Relaxed structures: Li5NbO5

One point defect at a time was put into Li5NbO5: O vacancy (site 2 of 3); Nb vacancy. The perfect cell has 44 atoms. Its lattice was held, and the atoms relaxed.

Li5NbO5 (C2/c), relaxed in HSE06:
{"group": "C2/c", "cell": {"a": 5.645, "b": 9.22, "c": 8.944, "beta": 104.16}, "sites": [["Li", "4e", 0, 0.1712, 0.25], ["Li", "8f", 0.1232, 0.3246, 0.0587], ["Li", "8f", 0.1579, 0.1131, 0.5407], ["Nb", "4e", 0, 0.4123, 0.75], ["O", "4e", 0, 0.3873, 0.25], ["O", "8f", 0.1581, 0.3302, 0.6075], ["O", "8f", 0.1877, 0.1124, 0.0884]]}

Li5NbO5 (C2/c), relaxed in PBEsol:
{"group": "C2/c", "cell": {"a": 5.653, "b": 9.191, "c": 8.945, "beta": 104.44}, "sites": [["Li", "4e", 0, 0.1684, 0.25], ["Li", "8f", 0.1254, 0.3265, 0.0601], ["Li", "8f", 0.1594, 0.1138, 0.5432], ["Nb", "4e", 0, 0.4126, 0.75], ["O", "4e", 0, 0.385, 0.25], ["O", "8f", 0.1585, 0.3304, 0.6066], ["O", "8f", 0.1862, 0.1122, 0.0877]]}

A neutral O vacancy (site 2 of 3) in Li5NbO5 (C2/c), 44-atom cell, relaxed in HSE06:
43
Lattice="5.6453 0 0.0004 0 -9.22 0 -0.6346 4.61 -8.672" pbc="T T T"
Li 0.239 -3.524 -8.291
Li 2.991 0.9 -8.332
Li 2.809 -3.023 -8.165
Li -0.023 1.627 -8.12
O 3.066 -1.051 -7.93
O 0.269 3.607 -7.895
O 0.025 -1.564 -7.743
O 1.77 -3.538 -6.573
O 4.4 1.044 -6.571
Li 1.653 -1.581 -6.53
Nb 4.456 -0.801 -6.514
Nb 1.559 -5.376 -6.402
Li 4.483 3.007 -6.419
O 3.245 -1.511 -5.258
O 0.412 -6.311 -5.246
O 3.042 -5.663 -5.128
O 0.215 -1.028 -5.113
Li 0.52 -2.989 -4.855
Li 3.277 1.576 -4.888
Li 3.103 -3.525 -4.73
Li 0.298 1.012 -4.681
Li 4.712 -5.697 -3.961
Li 1.865 -1.03 -3.993
Li 1.64 -6.262 -3.802
Li 4.473 -1.593 -3.828
O 4.76 -3.544 -3.55
O 1.928 1 -3.541
O 1.726 -3.024 -3.398
O 4.539 1.54 -3.427
Li 0.534 -7.651 -2.167
O 0.503 -5.626 -2.174
Nb 0.523 -3.775 -2.158
Li 3.346 -3.014 -2.171
Nb 3.359 0.807 -2.166
O 3.358 -1.043 -2.107
O 2.195 -7.59 -0.947
O 4.99 -2.983 -0.894
O 4.818 -8.196 -0.796
O 1.966 -3.57 -0.773
Li 5.089 -6.245 -0.516
Li 2.264 -1.628 -0.486
Li 2.023 -5.673 -0.361
Li 4.967 -0.96 -0.427

A neutral O vacancy (site 2 of 3) in Li5NbO5 (C2/c), 44-atom cell, relaxed in PBEsol:
43
Lattice="5.6529 0 -0.0128 0 -9.1906 0 -0.6153 4.5953 -8.6614" pbc="T T T"
Li 0.257 -3.503 -8.268
Li 3.021 0.917 -8.298
Li 2.844 -3.028 -8.154
Li 0.018 1.595 -8.098
O 3.082 -1.048 -7.933
O 0.298 3.591 -7.898
O 0.052 -1.548 -7.745
O 1.78 -3.51 -6.559
O 4.422 1.061 -6.573
Li 1.67 -1.545 -6.523
Nb 4.478 -0.797 -6.518
Nb 1.562 -5.354 -6.392
Li 4.488 3.022 -6.433
O 3.257 -1.501 -5.25
O 0.41 -6.278 -5.231
O 3.055 -5.648 -5.132
O 0.235 -1.027 -5.101
Li 0.519 -2.999 -4.866
Li 3.28 1.549 -4.906
Li 3.113 -3.501 -4.755
Li 0.302 1.004 -4.695
Li 1.88 -1.037 -3.97
Li 4.722 -5.669 -3.95
Li 1.657 -6.228 -3.786
Li 4.497 -1.572 -3.821
O 4.765 -3.542 -3.562
O 1.93 0.995 -3.546
O 1.739 -3.011 -3.406
O 4.556 1.537 -3.444
Li 0.542 -7.647 -2.166
O 0.515 -5.63 -2.173
Nb 0.531 -3.766 -2.157
Li 3.36 -3.035 -2.177
Nb 3.371 0.802 -2.173
O 3.377 -1.061 -2.117
O 2.197 -7.572 -0.942
O 5 -2.978 -0.894
O 4.835 -8.169 -0.801
O 1.984 -3.564 -0.775
Li 5.089 -6.204 -0.539
Li 2.267 -1.61 -0.511
Li 4.969 -0.971 -0.461
Li 2.028 -5.651 -0.385

A neutral O vacancy (site 2 of 3) in Li5NbO5 (C2/c), 44-atom cell, relaxed in r2SCAN:
43
Lattice="5.6594 0 -0.0017 0 -9.2081 0 -0.633 4.6041 -8.6734" pbc="T T T"
Li 0.237 -3.514 -8.286
Li 3.002 0.91 -8.318
Li 2.821 -3.017 -8.162
Li -0.013 1.615 -8.113
O 3.072 -1.048 -7.938
O 0.272 3.603 -7.906
O 0.036 -1.556 -7.754
O 1.778 -3.516 -6.569
O 4.416 1.061 -6.573
Li 1.661 -1.559 -6.53
Nb 4.472 -0.797 -6.517
Nb 1.561 -5.366 -6.402
Li 4.491 3.019 -6.42
O 0.408 -6.297 -5.238
O 3.251 -1.502 -5.249
O 3.054 -5.656 -5.123
O 0.225 -1.028 -5.108
Li 0.521 -2.992 -4.87
Li 3.282 1.566 -4.9
Li 3.113 -3.515 -4.747
Li 0.3 1.008 -4.691
Li 4.721 -5.688 -3.951
Li 1.871 -1.036 -3.98
Li 1.649 -6.25 -3.794
Li 4.49 -1.585 -3.82
O 4.767 -3.543 -3.559
O 1.927 0.997 -3.547
O 1.736 -3.022 -3.409
O 4.556 1.534 -3.439
Li 0.536 -7.654 -2.168
O 0.505 -5.639 -2.177
Nb 0.525 -3.774 -2.16
Li 3.355 -3.03 -2.175
Nb 3.368 0.802 -2.169
O 3.371 -1.061 -2.11
O 2.195 -7.584 -0.939
O 5 -2.984 -0.887
O 4.835 -8.185 -0.792
O 1.978 -3.57 -0.771
Li 5.099 -6.228 -0.527
Li 2.265 -1.622 -0.499
Li 2.031 -5.662 -0.374
Li 4.979 -0.969 -0.443

A neutral Nb vacancy in Li5NbO5 (C2/c), 44-atom cell, spin-polarized, relaxed in HSE06 (doubtful: the result may have an error that comes from the set-up or the analysis):
43
Lattice="5.6453 0 0.0004 0 -9.22 0 -0.6346 4.61 -8.672" pbc="T T T"
Li -0.022 1.472 -8.602
Li 0.205 -3.342 -8.255
Li 2.712 -2.872 -8.146
Li 3.06 0.956 -8.079
O 0.249 3.424 -8.143
O 2.923 2.953 -7.928
O 2.976 -1.051 -7.653
O -0.054 -1.588 -7.498
Nb 1.635 -5.49 -6.741
O 1.671 -3.651 -6.737
Li 4.472 2.914 -6.642
Li 1.554 -1.679 -6.35
O 4.367 0.987 -6.271
Nb 4.377 -0.857 -6.237
O 0.418 -6.125 -5.431
O 3.021 -5.695 -5.347
O 3.051 -1.581 -5.085
Li 3.082 -3.638 -4.903
O 0.099 -1.108 -4.838
Li 3.328 1.722 -4.837
Li 0.164 1.271 -4.721
Li 0.266 -3.063 -4.521
Li 4.621 -5.445 -4.204
Li 1.699 -6.067 -4.041
Li 1.786 -0.707 -3.975
O 4.467 -3.681 -3.716
Li 4.198 -1.841 -3.581
O 1.919 1.212 -3.577
O 1.688 -3.613 -3.352
O 4.564 -7.342 -3.322
O 1.699 -4.643 -2.607
Li 0.508 -7.627 -2.153
Nb 3.333 1.05 -2.152
Li 3.724 -3.882 -2.056
O 3.338 -0.794 -2.148
O 2.094 -7.352 -0.977
O 5.027 -4.253 -0.783
Li 2.394 -1.772 -0.772
O 4.743 -8.015 -0.726
O 2.231 -3.668 -0.656
Li 4.996 -6.031 -0.257
Li 4.839 -0.715 -0.327
Li 2.014 -5.491 -0.107

A neutral Nb vacancy in Li5NbO5 (C2/c), 44-atom cell, spin-polarized, relaxed in PBEsol (doubtful: the result may have an error that comes from the set-up or the analysis):
43
Lattice="5.6529 0 -0.0128 0 -9.1906 0 -0.6153 4.5953 -8.6614" pbc="T T T"
Li 0.004 1.453 -8.553
Li 0.182 -3.34 -8.244
Li 2.727 -2.889 -8.115
Li 3.106 0.977 -8.094
O 0.262 3.45 -8.119
O 2.947 3.002 -7.906
O 2.966 -1.068 -7.628
O -0.044 -1.563 -7.521
Nb 1.638 -5.457 -6.711
O 1.64 -3.598 -6.631
Li 4.482 2.934 -6.637
Li 1.565 -1.61 -6.338
Nb 4.392 -0.845 -6.263
O 4.384 1.008 -6.281
O 0.426 -6.126 -5.401
O 3.046 -5.675 -5.315
O 3.101 -1.594 -5.063
Li 3.078 -3.62 -4.955
O 0.143 -1.1 -4.848
Li 3.339 1.684 -4.838
Li 0.303 -3.1 -4.699
Li 0.187 1.203 -4.718
Li 4.639 -5.482 -4.18
Li 1.719 -6.09 -4.031
Li 1.834 -0.757 -3.921
O 4.513 -3.665 -3.748
Li 4.317 -1.793 -3.594
O 1.926 1.184 -3.571
O 1.683 -3.658 -3.437
O 4.583 -7.331 -3.327
O 1.697 -4.656 -2.633
O 3.366 -0.829 -2.151
Li 0.513 -7.616 -2.136
Li 3.726 -3.831 -2.056
Nb 3.347 1.03 -2.14
O 2.091 -7.353 -0.959
O 5.008 -4.116 -0.796
O 4.751 -7.996 -0.722
O 2.243 -3.657 -0.661
Li 2.393 -1.768 -0.747
Li 4.838 -0.758 -0.384
Li 4.956 -5.893 -0.303
Li 2.002 -5.467 -0.137

A neutral Nb vacancy in Li5NbO5 (C2/c), 44-atom cell, spin-polarized, relaxed in r2SCAN (doubtful: the result may have an error that comes from the set-up or the analysis):
43
Lattice="5.6594 0 -0.0017 0 -9.2081 0 -0.633 4.6041 -8.6734" pbc="T T T"
Li -0.041 1.443 -8.555
Li 0.185 -3.366 -8.259
Li 2.715 -2.872 -8.14
Li 3.054 0.967 -8.097
O 0.24 3.465 -8.134
O 2.931 2.971 -7.93
O 2.976 -1.052 -7.652
O -0.049 -1.589 -7.517
Nb 1.641 -5.47 -6.73
O 1.684 -3.615 -6.687
Li 4.486 2.94 -6.644
Li 1.562 -1.649 -6.345
Nb 4.397 -0.851 -6.254
O 4.406 1.006 -6.295
O 0.421 -6.109 -5.41
O 3.048 -5.689 -5.335
O 3.078 -1.58 -5.076
Li 3.099 -3.634 -4.955
Li 3.346 1.703 -4.851
O 0.121 -1.112 -4.837
Li 0.184 1.247 -4.73
Li 0.302 -3.077 -4.56
Li 4.636 -5.471 -4.181
Li 1.719 -6.074 -4.038
Li 1.809 -0.733 -3.944
O 4.486 -3.674 -3.713
Li 4.251 -1.814 -3.583
O 1.923 1.203 -3.587
O 1.774 -3.644 -3.399
O 4.583 -7.341 -3.334
O 1.668 -4.666 -2.617
Li 0.507 -7.617 -2.154
Nb 3.34 1.042 -2.151
O 3.343 -0.817 -2.149
Li 3.68 -3.854 -2.04
O 2.089 -7.35 -0.97
O 5.006 -4.208 -0.793
Li 2.369 -1.773 -0.756
O 4.753 -8.005 -0.724
O 2.209 -3.657 -0.635
Li 4.839 -0.738 -0.362
Li 4.996 -5.988 -0.281
Li 2.008 -5.477 -0.125
